Zn5Cd3Te8 (P1)

Zn5Cd3Te8 was modelled from ZnO (I4/m) by replacing O by Te, then replacing 37.5% of the Zn by Cd in an ordered pattern.

Structure relaxed by PBEsol in the program GPAW. Also run on that structure: G0W0@r2SCAN (VASP) and r2SCAN (VASP).

Computing times, on virtual CPUs of a shared Intel Xeon server
Method | k-points | One run
PBEsol (GPAW) | 3×3×3 | 9.8 min on 8 CPUs
r2SCAN (VASP) | 3×3×3 | not given
HSE06 (VASP) | 2×2×2 | not given
G0W0@r2SCAN (VASP) | 1×1×1 | not given
evGW0@r2SCAN (VASP) | 1×1×1 | not given
One run is the wall time to compute the 16-atom cell from scratch, at fixed geometry with those k-points, plus any analysis of its bands, orbitals and charges, which differs between methods.

The G0W0@r2SCAN gap is rough, as its basis and k-mesh aren't fully converged. Spin-orbit coupling is left out of the properties listed below, though the crystal holds Te.

The crystal is triclinic (P1). Its primitive cell in fractional coordinates:
a, b, c = 8.245, 8.485, 8.746 Å; α, β, γ = 104.94°, 105.39°, 85.95°
Te 0.1817 0.5877 0.943
Te 0.1644 0.6018 0.441
Te 0.8204 0.3837 0.0617
Te 0.825 0.3804 0.5401
Te 0.6325 0.858 0.8709
Te 0.6441 0.8432 0.3745
Te 0.3783 0.1727 0.1406
Te 0.3866 0.1796 0.6386
Zn 0.5644 0.1861 0.9407
Zn 0.5736 0.1769 0.4345
Zn 0.1686 0.4157 0.6414
Zn 0.1659 0.4141 0.1496
Zn 0.8233 0.5769 0.3506
Cd 0.4295 0.8185 0.0651
Cd 0.4205 0.8259 0.5589
Cd 0.8214 0.5787 0.8488

Its PBEsol energy of mixing from ZnTe and CdTe in the I4/m structure is +9 meV/atom.

Property | Method and value
Band gap (eV) | PBEsol gives 0.94, G0W0@r2SCAN gives 1.94, r2SCAN gives 1.51
Formation energy (eV/atom) | PBEsol gives −0.260
Volume per atom (Å³) | PBEsol gives 35.62

In PBEsol the gap is direct in this ordered cell; the valence edge is mainly Te p; the conduction edge is mainly Zn s and Te s. The self-consistent evGW0@r2SCAN in the program VASP gives a band gap of 2.05 eV. The machine-learned potential PET-OMAD-S+D3(BJ) has no result, as it relaxes the crystal to another structure.